Relaxed structures: Pt3Ag

In Pt3Ag, one Pt atom in 24 was replaced by Nb or Ta. All runs used one cell of 32 atoms, in which the atoms and the lattice relaxed.

Nb substituting for Pt in Pt3Ag (Pm-3m), 1 in 24, relaxed in r2SCAN:
{"group": "P4/mmm", "cell": {"a": 7.974, "c": 7.895}, "sites": [["Ag", "4j", 0.2547, 0.2547, 0], ["Ag", "4k", 0.2473, 0.2473, 0.5], ["Nb", "1a", 0, 0, 0], ["Pt", "1b", 0, 0, 0.5], ["Pt", "1c", 0.5, 0.5, 0], ["Pt", "1d", 0.5, 0.5, 0.5], ["Pt", "2e", 0, 0.5, 0.5], ["Pt", "2f", 0, 0.5, 0], ["Pt", "8s", 0, 0.246, 0.2418], ["Pt", "8t", 0.248, 0.5, 0.253]]}

Nb substituting for Pt in Pt3Ag (Pm-3m), 1 in 24, relaxed in PBEsol:
{"group": "P4/mmm", "cell": {"a": 7.909, "c": 7.85}, "sites": [["Ag", "4j", 0.2535, 0.2535, 0], ["Ag", "4k", 0.2479, 0.2479, 0.5], ["Nb", "1a", 0, 0, 0], ["Pt", "1b", 0, 0, 0.5], ["Pt", "1c", 0.5, 0.5, 0], ["Pt", "1d", 0.5, 0.5, 0.5], ["Pt", "2e", 0, 0.5, 0.5], ["Pt", "2f", 0, 0.5, 0], ["Pt", "8s", 0, 0.2468, 0.2433], ["Pt", "8t", 0.2486, 0.5, 0.2522]]}

Nb substituting for Pt in Pt3Ag (Pm-3m), 1 in 24, relaxed in r2SCAN+SOC:
{"group": "P4/mmm", "cell": {"a": 7.967, "c": 7.897}, "sites": [["Ag", "4j", 0.2544, 0.2544, 0], ["Ag", "4k", 0.2475, 0.2475, 0.5], ["Nb", "1a", 0, 0, 0], ["Pt", "1b", 0, 0, 0.5], ["Pt", "1c", 0.5, 0.5, 0], ["Pt", "1d", 0.5, 0.5, 0.5], ["Pt", "2e", 0, 0.5, 0.5], ["Pt", "2f", 0, 0.5, 0], ["Pt", "8s", 0, 0.2464, 0.2425], ["Pt", "8t", 0.2484, 0.5, 0.2526]]}

Nb substituting for Pt in Pt3Ag (Pm-3m), 1 in 24, relaxed in HSE06:
{"group": "P4/mmm", "cell": {"a": 7.964, "c": 7.874}, "sites": [["Ag", "4j", 0.2552, 0.2552, 0], ["Ag", "4k", 0.2472, 0.2472, 0.5], ["Nb", "1a", 0, 0, 0], ["Pt", "1b", 0, 0, 0.5], ["Pt", "1c", 0.5, 0.5, 0], ["Pt", "1d", 0.5, 0.5, 0.5], ["Pt", "2e", 0, 0.5, 0.5], ["Pt", "2f", 0, 0.5, 0], ["Pt", "8s", 0, 0.2448, 0.241], ["Pt", "8t", 0.247, 0.5, 0.2531]]}

Ta substituting for Pt in Pt3Ag (Pm-3m), 1 in 24, relaxed in r2SCAN:
{"group": "P4/mmm", "cell": {"a": 7.981, "c": 7.881}, "sites": [["Ag", "4j", 0.2552, 0.2552, 0], ["Ag", "4k", 0.247, 0.247, 0.5], ["Pt", "1b", 0, 0, 0.5], ["Pt", "1c", 0.5, 0.5, 0], ["Pt", "1d", 0.5, 0.5, 0.5], ["Pt", "2e", 0, 0.5, 0.5], ["Pt", "2f", 0, 0.5, 0], ["Pt", "8s", 0, 0.2454, 0.2408], ["Pt", "8t", 0.2479, 0.5, 0.2532], ["Ta", "1a", 0, 0, 0]]}

Ta substituting for Pt in Pt3Ag (Pm-3m), 1 in 24, relaxed in PBEsol:
{"group": "P4/mmm", "cell": {"a": 7.915, "c": 7.84}, "sites": [["Ag", "4j", 0.2538, 0.2538, 0], ["Ag", "4k", 0.2477, 0.2477, 0.5], ["Pt", "1b", 0, 0, 0.5], ["Pt", "1c", 0.5, 0.5, 0], ["Pt", "1d", 0.5, 0.5, 0.5], ["Pt", "2e", 0, 0.5, 0.5], ["Pt", "2f", 0, 0.5, 0], ["Pt", "8s", 0, 0.2464, 0.2426], ["Pt", "8t", 0.2485, 0.5, 0.2524], ["Ta", "1a", 0, 0, 0]]}

Ta substituting for Pt in Pt3Ag (Pm-3m), 1 in 24, relaxed in r2SCAN+SOC:
{"group": "P4/mmm", "cell": {"a": 7.975, "c": 7.882}, "sites": [["Ag", "4j", 0.2548, 0.2548, 0], ["Ag", "4k", 0.2472, 0.2472, 0.5], ["Pt", "1b", 0, 0, 0.5], ["Pt", "1c", 0.5, 0.5, 0], ["Pt", "1d", 0.5, 0.5, 0.5], ["Pt", "2e", 0, 0.5, 0.5], ["Pt", "2f", 0, 0.5, 0], ["Pt", "8s", 0, 0.2457, 0.2414], ["Pt", "8t", 0.2482, 0.5, 0.2528], ["Ta", "1a", 0, 0, 0]]}

Ta substituting for Pt in Pt3Ag (Pm-3m), 1 in 24, relaxed in HSE06:
{"group": "P4/mmm", "cell": {"a": 7.971, "c": 7.864}, "sites": [["Ag", "4j", 0.2556, 0.2556, 0], ["Ag", "4k", 0.247, 0.247, 0.5], ["Pt", "1b", 0, 0, 0.5], ["Pt", "1c", 0.5, 0.5, 0], ["Pt", "1d", 0.5, 0.5, 0.5], ["Pt", "2e", 0, 0.5, 0.5], ["Pt", "2f", 0, 0.5, 0], ["Pt", "8s", 0, 0.2445, 0.2403], ["Pt", "8t", 0.2469, 0.5, 0.2533], ["Ta", "1a", 0, 0, 0]]}
